Monoclinic BaTiO2S from first principles

The starting structure is that of BaTiO3 (Amm2), with 1/3 of the O replaced by S in one ordered arrangement.

Structure relaxed by PBE in the program Quantum ESPRESSO. Also run on that structure: G0W0@PBEsol (VASP). Relaxed separately: the machine-learned potential SevenNet-0.

Computing times, on virtual CPUs of a shared server
Method | k-points | One run
PBE (Quantum ESPRESSO) | 5×7×5 | 2.9 min on 1 CPU
r2SCAN (VASP) | 5×7×5 | not given
HSE06 (VASP) | 3×4×3 | not given
G0W0@PBEsol (VASP) | 2×3×2 | not given
SevenNet-0 | n/a | under 1 s on 1 CPU
One run is the wall time to compute the 5-atom cell from scratch, at fixed geometry with those k-points, plus any analysis of its bands, orbitals and charges, which differs between methods.

A machine-learned potential finds that this structure, once disturbed, distorts and gains at least 10 meV per atom. The G0W0@PBEsol gap is rough, as its k-mesh is coarse. The formation energy's elemental references include the S8 molecule.

data_BaTiO2S
_symmetry_space_group_name_H-M 'Pm'
_symmetry_Int_Tables_number 6
_cell_length_a 4.892
_cell_length_b 3.786
_cell_length_c 5.008
_cell_angle_alpha 90
_cell_angle_beta 90.06
_cell_angle_gamma 90
loop_
_atom_site_label
_atom_site_fract_x
_atom_site_fract_y
_atom_site_fract_z
O1 0.9202 0.5 0.4675
O2 0.4712 0 0.4599
S1 0.5062 0.5 0.9713
Ti1 0.5656 0.5 0.4973
Ba1 0.0166 0 0.0839

Band gap (eV): PBE gives 1.78, G0W0@PBEsol gives 3.44
Formation energy (eV/atom): PBE gives −2.538, SevenNet-0 gives −2.600
Volume per atom (Å³): PBE gives 18.55, SevenNet-0 gives 18.33
Bulk modulus (GPa): PBE gives 54, SevenNet-0 gives 64
Harmonic-mean hole mass (m_e): PBE gives 0.75

In PBE the gap is nearly direct; the valence edge is mainly S p; the conduction edge is mainly Ti d.

At 0 K, PBE finds no imaginary vibration at the zone centre, though SevenNet-0 finds it unstable, with imaginary vibration in a supercell of 80 atoms (down to 27i cm⁻¹).